Ce4MnFe3Si4 (P-4m2)

Ce4MnFe3Si4 was built from La4MnFe3Si4 (P-4m2; itself made from LaFeSi by substitution) by replacing La by Ce.

VASP relaxed the cell in PBEsol, with PBE PAW potentials (Si, Mn_pv, Fe, Ce), a 500 eV cutoff, Gaussian smearing of 0.1 eV. A copy was also relaxed with the machine-learned potential PET-OMat-S.

Computing times, on virtual CPUs of a shared server
Method | k-points | One run
PBEsol (VASP) | 8×8×2 | 2.2 min on 8 CPUs
PET-OMat-S | n/a | under 1 s on 1 CPU
One run is the wall time to compute the 12-atom cell from scratch, at fixed geometry with those k-points, plus any analysis of its bands, orbitals and charges, which differs between methods.

The properties listed below are for a state with no moment on Fe or Mn. The formation energy's elemental references include antiferromagnetic fcc Mn. PBEsol: Without U the 4f levels lie too near the Fermi level.

{"space_group": "P-4m2 (No. 115)", "abc_angstrom": [4.022, 4.022, 13.029], "angles": [90, 90, 90], "sites": [["Si", "2g", 0.5, 0, 0.09], ["Si", "2g", 0, 0.5, 0.4097], ["Mn", "1c", 0.5, 0.5, 0.5], ["Fe", "1a", 0, 0, 0], ["Fe", "1b", 0.5, 0.5, 0], ["Fe", "1d", 0, 0, 0.5], ["Ce", "2g", 0.5, 0, 0.3466], ["Ce", "2g", 0, 0.5, 0.1567]]}

At 0 K, PET-OMat-S finds no imaginary vibration in a supercell of 48 atoms.

Formation energy (eV/atom): PBEsol gives −0.608, PET-OMat-S gives −0.589
Volume per atom (Å³): PBEsol gives 17.56, PET-OMat-S gives 18.21
Bulk modulus (GPa): PET-OMat-S gives 80

It has no band gap in PBEsol. PBEsol in the program GPAW has no result, as it didn't converge within the allowed steps. PBE in the program GPAW has no result, as it didn't converge within the allowed steps.